Relaxed structures: Ga2Al2N3P

Films of Ga2Al2N3P with (11-20) faces were cut to different thicknesses. Each has the bulk's composition, and bare surfaces. Indices refer to the conventional cell of the ordered crystal (R3m). The in-plane lattice was held at the bulk's, and all atoms relaxed.

The (11-20) surface of Ga2Al2N3P (R3m), 4.9 Å film, relaxed in r2SCAN:
24
Lattice="11.1759 -0.0103 0 -0.9583 5.6023 0 0 0 16.2723" pbc="T T F"
P 9.704 4.686 5.911
Ga -0.129 2.962 6.463
N 7.401 0.207 6.643
N 4.494 1.629 6.585
N 1.717 3.034 6.624
Ga 5.555 0.124 6.748
Al 7.507 4.35 6.739
Al 2.696 1.525 6.779
N 2.175 0.242 8.136
Al 7.804 1.314 8.136
P 10.101 1.678 8.136
Ga 5.025 2.763 8.136
N 7.033 3.102 8.136
Al 2.129 4.119 8.136
N 4.007 4.433 8.136
Ga -0.739 5.425 8.136
Ga 5.555 0.124 9.524
Al 2.696 1.525 9.494
Al 7.507 4.35 9.534
N 7.401 0.207 9.63
N 1.717 3.034 9.648
N 4.494 1.629 9.687
Ga -0.129 2.962 9.809
P 9.704 4.686 10.361

The (11-20) surface of Ga2Al2N3P (R3m), 4.9 Å film, relaxed in PBEsol:
24
Lattice="11.2044 -0.0002 0 -0.9557 5.5868 0 0 0 16.2723" pbc="T T F"
P 9.741 4.702 5.915
Ga -0.131 2.949 6.467
N 7.418 0.219 6.626
N 4.509 1.635 6.573
N 1.72 3.034 6.61
Al 7.541 4.35 6.746
Ga 5.57 0.127 6.751
Al 2.705 1.523 6.781
N 2.178 0.239 8.136
Al 7.817 1.31 8.136
P 10.121 1.667 8.136
Ga 5.041 2.755 8.136
N 7.05 3.095 8.136
Al 2.133 4.104 8.136
N 4.019 4.42 8.136
Ga -0.728 5.388 8.136
Ga 5.57 0.127 9.521
Al 2.705 1.523 9.491
Al 7.541 4.35 9.526
N 7.418 0.219 9.646
N 4.509 1.635 9.699
N 1.72 3.034 9.662
Ga -0.131 2.949 9.805
P 9.741 4.702 10.358

The (11-20) surface of Ga2Al2N3P (R3m), 6.5 Å film, relaxed in r2SCAN:
32
Lattice="11.1759 -0.0103 0 -0.9583 5.6023 0 0 0 17.9085" pbc="T T F"
P 9.687 4.677 5.736
Ga -0.139 3.021 6.451
N 4.504 1.632 6.622
N 1.707 3.028 6.697
N 7.405 0.201 6.76
Al 7.562 4.381 6.821
Ga 5.558 0.132 6.872
Al 2.719 1.543 6.862
Ga -0.692 5.488 7.865
N 2.196 0.256 8.112
Al 7.819 1.365 8.125
P 10.132 1.709 8.092
Ga 5.034 2.791 8.057
N 7.005 3.121 8.113
Al 2.124 4.137 8.122
N 4.011 4.458 8.185
N 4.49 1.657 9.723
N 7.484 0.32 9.796
Al 2.603 1.336 9.786
N 1.717 3.057 9.796
Al 7.34 4.166 9.783
P 9.653 4.51 9.816
Ga 4.555 5.592 9.852
Ga -0.213 2.686 10.044
Ga 5.079 2.933 11.037
Al 2.24 4.344 11.047
Al 8.041 1.58 11.088
N 6.926 3.002 11.148
N 2.186 0.227 11.212
N 4.025 4.433 11.287
Ga 0.34 0.22 11.457
P 10.166 1.876 12.172

The (11-20) surface of Ga2Al2N3P (R3m), 6.5 Å film, relaxed in PBEsol:
32
Lattice="11.2044 -0.0002 0 -0.9557 5.5868 0 0 0 17.9085" pbc="T T F"
P 9.724 4.691 5.731
Ga -0.143 3.01 6.457
N 4.52 1.636 6.61
N 7.425 0.213 6.745
N 1.709 3.026 6.684
Al 7.606 4.386 6.837
Ga 5.576 0.136 6.875
Al 2.729 1.541 6.864
Ga -0.683 5.464 7.86
N 2.199 0.254 8.117
Al 7.833 1.365 8.129
P 10.151 1.707 8.103
Ga 5.048 2.784 8.058
N 7.019 3.116 8.114
Al 2.13 4.123 8.126
N 4.024 4.447 8.186
N 4.502 1.653 9.723
N 7.497 0.323 9.794
Al 2.607 1.329 9.783
N 1.721 3.048 9.791
Al 7.355 4.158 9.779
P 9.673 4.501 9.806
Ga 4.57 5.577 9.85
Ga -0.205 2.671 10.048
Ga 5.098 2.93 11.034
Al 2.251 4.335 11.044
Al 8.084 1.593 11.072
N 2.187 0.232 11.225
N 6.947 3.006 11.164
N 4.042 4.43 11.299
Ga 0.335 0.217 11.452
P 10.201 1.898 12.177

The (11-20) surface of Ga2Al2N3P (R3m), 8.2 Å film, relaxed in r2SCAN:
40
Lattice="11.1759 -0.0103 0 -0.9583 5.6023 0 0 0 19.5446" pbc="T T F"
P 9.684 4.713 5.708
Ga -0.095 3.065 6.335
N 4.518 1.64 6.659
N 1.735 3.063 6.69
N 7.413 0.187 6.768
Al 7.568 4.367 6.842
Ga 5.572 0.136 6.868
Al 2.732 1.57 6.881
Ga -0.694 5.52 7.844
P 10.12 1.729 7.9
Ga 5.023 2.774 8.144
N 2.203 0.279 8.156
Al 7.821 1.345 8.163
N 7.002 3.11 8.177
Al 2.132 4.145 8.16
N 4.011 4.46 8.197
N 7.431 0.33 9.772
Al 2.598 1.339 9.772
N 4.507 1.7 9.772
Ga -0.173 2.715 9.772
N 1.755 3.101 9.772
Al 7.322 4.162 9.772
P 9.662 4.536 9.772
Ga 4.506 5.563 9.772
N 4.011 4.46 11.347
N 2.203 0.279 11.389
Al 7.821 1.345 11.382
Ga 5.023 2.774 11.401
N 7.002 3.11 11.368
Al 2.132 4.145 11.385
P 10.12 1.729 11.645
Ga -0.694 5.52 11.7
Ga 5.572 0.136 12.676
Al 2.732 1.57 12.664
Al 7.568 4.367 12.703
N 7.413 0.187 12.777
N 4.518 1.64 12.886
N 1.735 3.063 12.854
Ga -0.095 3.065 13.21
P 9.684 4.713 13.837

The (11-20) surface of Ga2Al2N3P (R3m), 8.2 Å film, relaxed in PBEsol:
40
Lattice="11.2044 -0.0002 0 -0.9557 5.5868 0 0 0 19.5446" pbc="T T F"
P 9.724 4.735 5.708
Ga -0.097 3.057 6.331
N 4.534 1.642 6.647
N 1.739 3.06 6.677
N 7.435 0.201 6.754
Ga 5.592 0.14 6.872
Al 2.742 1.566 6.883
Al 7.615 4.376 6.86
Ga -0.684 5.495 7.848
P 10.141 1.73 7.898
Ga 5.038 2.767 8.141
N 2.206 0.275 8.16
Al 7.837 1.348 8.167
N 7.018 3.106 8.177
Al 2.138 4.131 8.159
N 4.024 4.447 8.195
N 7.438 0.333 9.772
Al 2.607 1.335 9.772
N 4.52 1.699 9.772
Ga -0.168 2.7 9.772
N 1.759 3.091 9.772
Al 7.333 4.158 9.772
P 9.678 4.53 9.772
Ga 4.517 5.549 9.772
N 4.024 4.447 11.35
N 2.206 0.275 11.385
Al 7.837 1.348 11.378
Ga 5.038 2.767 11.403
N 7.018 3.106 11.368
Al 2.138 4.131 11.386
P 10.141 1.73 11.647
Ga -0.684 5.495 11.697
Ga 5.592 0.14 12.672
Al 2.742 1.566 12.661
Al 7.615 4.376 12.684
N 7.435 0.201 12.791
N 4.534 1.642 12.898
N 1.739 3.06 12.868
Ga -0.097 3.057 13.214
P 9.724 4.735 13.837
